Relaxed structures: CdBe4S2Se3

In CdBe4S2Se3, every Cd atom was replaced by Mg or Zn. Each began in the structure of CdBe4S2Se3, and the atoms and the lattice relaxed within its symmetry.

CdBe4S2Se3 (Imm2), relaxed in rVV10 (VASP):
{"group": "Imm2", "cell": {"a": 3.683, "b": 3.683, "c": 27.177}, "sites": [["Be", "2b", 0, 0.5, 0.1144], ["Be", "2b", 0, 0.5, 0.2957], ["Be", "2b", 0, 0.5, 0.7107], ["Be", "2b", 0, 0.5, 0.8813], ["Cd", "2b", 0, 0.5, 0.4979], ["S", "2a", 0, 0, 0.2531], ["S", "2a", 0, 0, 0.8384], ["Se", "2a", 0, 0, 0.0678], ["Se", "2a", 0, 0, 0.4282], ["Se", "2a", 0, 0, 0.6625]]}

MgBe4S2Se3 (Imm2), relaxed in PBEsol (our DFT code):
{"group": "Imm2", "cell": {"a": 3.619, "b": 3.62, "c": 26.388}, "sites": [["Be", "2b", 0, 0.5, 0.1162], ["Be", "2b", 0, 0.5, 0.2904], ["Be", "2b", 0, 0.5, 0.7034], ["Be", "2b", 0, 0.5, 0.888], ["Mg", "2b", 0, 0.5, 0.502], ["S", "2a", 0, 0, 0.247], ["S", "2a", 0, 0, 0.6598], ["Se", "2a", 0, 0, 0.0678], ["Se", "2a", 0, 0, 0.4361], ["Se", "2a", 0, 0, 0.8392]]}

MgBe4S2Se3 (Imm2), relaxed in rVV10 (VASP):
{"group": "Imm2", "cell": {"a": 3.669, "b": 3.67, "c": 26.694}, "sites": [["Be", "2b", 0, 0.5, 0.1161], ["Be", "2b", 0, 0.5, 0.2902], ["Be", "2b", 0, 0.5, 0.7033], ["Be", "2b", 0, 0.5, 0.8883], ["Mg", "2b", 0, 0.5, 0.5021], ["S", "2a", 0, 0, 0.2468], ["S", "2a", 0, 0, 0.6597], ["Se", "2a", 0, 0, 0.0673], ["Se", "2a", 0, 0, 0.4368], ["Se", "2a", 0, 0, 0.8393]]}

ZnBe4S2Se3 (Imm2), relaxed in PBEsol (our DFT code):
{"group": "Imm2", "cell": {"a": 3.606, "b": 3.607, "c": 25.749}, "sites": [["Be", "2a", 0, 0, 0.1082], ["Be", "2a", 0, 0, 0.2979], ["Be", "2a", 0, 0, 0.7085], ["Be", "2a", 0, 0, 0.8876], ["S", "2b", 0, 0.5, 0.2531], ["S", "2b", 0, 0.5, 0.8428], ["Se", "2b", 0, 0.5, 0.0589], ["Se", "2b", 0, 0.5, 0.4371], ["Se", "2b", 0, 0.5, 0.6582], ["Zn", "2a", 0, 0, 0.4979]]}

ZnBe4S2Se3 (Imm2), relaxed in rVV10 (VASP):
{"group": "Imm2", "cell": {"a": 3.659, "b": 3.659, "c": 26.189}, "sites": [["Be", "2a", 0, 0, 0.1087], ["Be", "2a", 0, 0, 0.2977], ["Be", "2a", 0, 0, 0.7089], ["Be", "2a", 0, 0, 0.8869], ["S", "2b", 0, 0.5, 0.2532], ["S", "2b", 0, 0.5, 0.8423], ["Se", "2b", 0, 0.5, 0.0595], ["Se", "2b", 0, 0.5, 0.4363], ["Se", "2b", 0, 0.5, 0.6587], ["Zn", "2a", 0, 0, 0.4978]]}

MgBe4S2Se3 (Imm2), held on the lattice of CdBe4S2Se3, relaxed in r2SCAN (our DFT code):
{"group": "Imm2", "cell": {"a": 3.657, "b": 3.657, "c": 26.871}, "sites": [["Be", "2b", 0, 0.5, 0.1154], ["Be", "2b", 0, 0.5, 0.2908], ["Be", "2b", 0, 0.5, 0.7032], ["Be", "2b", 0, 0.5, 0.8885], ["Mg", "2b", 0, 0.5, 0.502], ["S", "2a", 0, 0, 0.2471], ["S", "2a", 0, 0, 0.6594], ["Se", "2a", 0, 0, 0.0669], ["Se", "2a", 0, 0, 0.437], ["Se", "2a", 0, 0, 0.8397]]}

MgBe4S2Se3 (Imm2), held on the lattice of CdBe4S2Se3, relaxed in PBEsol (our DFT code):
{"group": "Imm2", "cell": {"a": 3.632, "b": 3.632, "c": 26.666}, "sites": [["Be", "2a", 0, 0, 0.1161], ["Be", "2a", 0, 0, 0.2904], ["Be", "2a", 0, 0, 0.7034], ["Be", "2a", 0, 0, 0.888], ["Mg", "2a", 0, 0, 0.502], ["S", "2b", 0, 0.5, 0.247], ["S", "2b", 0, 0.5, 0.6598], ["Se", "2b", 0, 0.5, 0.0677], ["Se", "2b", 0, 0.5, 0.4362], ["Se", "2b", 0, 0.5, 0.8393]]}

MgBe4S2Se3 (Imm2), held on the lattice of CdBe4S2Se3, relaxed in rVV10 (VASP):
{"group": "Imm2", "cell": {"a": 3.683, "b": 3.683, "c": 27.177}, "sites": [["Be", "2b", 0, 0.5, 0.1116], ["Be", "2b", 0, 0.5, 0.2968], ["Be", "2b", 0, 0.5, 0.7096], ["Be", "2b", 0, 0.5, 0.8841], ["Mg", "2b", 0, 0.5, 0.4979], ["S", "2a", 0, 0, 0.2531], ["S", "2a", 0, 0, 0.8404], ["Se", "2a", 0, 0, 0.0631], ["Se", "2a", 0, 0, 0.4328], ["Se", "2a", 0, 0, 0.6606]]}
